Relaxed structures: HfZrSeSTe2

In a sheet of HfZrSeSTe2, every Zr atom was replaced by Ti, Nb, Sn or Pt. Each began in the structure of HfZrSeSTe2, and the atoms and the in-plane lattice relaxed within its symmetry.

A sheet of HfZrSeSTe2, relaxed in PBEsol:
12
Lattice="6.5389 3.7369 0 -6.5389 3.7369 0 0 0 16.6827" pbc="T T F"
Te -4.344 3.734 6.461
Te 2.195 3.74 6.461
Se -1.123 1.868 6.791
S -1.122 5.605 7.009
Zr 0 0 8.341
Hf -3.269 1.868 8.341
Hf 3.269 1.868 8.341
Zr 0 3.737 8.341
S 1.122 1.868 9.674
Se 1.123 5.605 9.892
Te -2.195 3.734 10.222
Te 4.344 3.74 10.222

A sheet of HfTiSeSTe2, relaxed in PBEsol:
12
Lattice="6.308 3.5988 0 -6.308 3.5988 0 0 0 16.6596" pbc="T T F"
Te -4.269 3.595 6.438
Te 2.039 3.603 6.438
Se -1.013 1.799 6.811
S -1.002 5.398 7.038
Ti 0 0 8.33
Hf -3.154 1.799 8.33
Hf 3.154 1.799 8.33
Ti 0 3.599 8.33
S 1.002 1.799 9.622
Se 1.013 5.398 9.848
Te -2.039 3.595 10.222
Te 4.269 3.603 10.222

A sheet of HfNbSeSTe2, relaxed in PBEsol:
12
Lattice="6.2368 3.5901 0 -6.2368 3.5901 0 0 0 16.7158" pbc="T T F"
Te -4.195 3.589 6.437
Te 2.041 3.591 6.437
Se -1.024 1.795 6.759
S -1.013 5.385 6.99
Nb 0 0 8.358
Hf -3.118 1.795 8.358
Hf 3.118 1.795 8.358
Nb 0 3.59 8.358
S 1.013 1.795 9.726
Se 1.024 5.385 9.957
Te -2.041 3.589 10.279
Te 4.195 3.591 10.279

A sheet of HfSnSeSTe2, relaxed in PBEsol:
12
Lattice="6.7694 3.7542 0 -6.7694 3.7542 0 0 0 16.7233" pbc="T T F"
Te -4.477 3.745 6.493
Te 2.293 3.764 6.493
Se -1.231 1.877 6.818
S -1.248 5.631 7.016
Sn 0 0 8.362
Hf -3.385 1.877 8.362
Hf 3.385 1.877 8.362
Sn 0 3.754 8.362
S 1.248 1.877 9.707
Se 1.231 5.631 9.905
Te -2.293 3.745 10.231
Te 4.477 3.764 10.231

A sheet of HfPtSeSTe2, unstable to distortion according to a learned potential, relaxed in PBEsol:
12
Lattice="6.2097 3.7034 0 -6.2097 3.7034 0 0 0 16.6746" pbc="T T F"
Te -4.217 3.698 6.478
Te 1.993 3.709 6.478
Se -0.923 1.852 6.857
S -0.906 5.555 7.089
Pt 0 0 8.337
Hf -3.105 1.852 8.337
Hf 3.105 1.852 8.337
Pt 0 3.703 8.337
S 0.906 1.852 9.585
Se 0.923 5.555 9.818
Te -1.993 3.698 10.196
Te 4.217 3.709 10.196

A sheet of HfPtSeSTe2, held on the lattice of HfZrSeSTe2, relaxed in PBEsol:
12
Lattice="6.5398 3.7388 0 -6.5398 3.7388 0 0 0 16.6827" pbc="T T F"
Te -4.488 3.731 6.547
Te 2.052 3.746 6.547
Se -1.005 1.869 6.93
S -0.992 5.608 7.168
Pt 0 0 8.341
Hf -3.27 1.869 8.341
Hf 3.27 1.869 8.341
Pt 0 3.739 8.341
S 0.992 1.869 9.515
Se 1.005 5.608 9.752
Te -2.052 3.731 10.135
Te 4.488 3.746 10.135
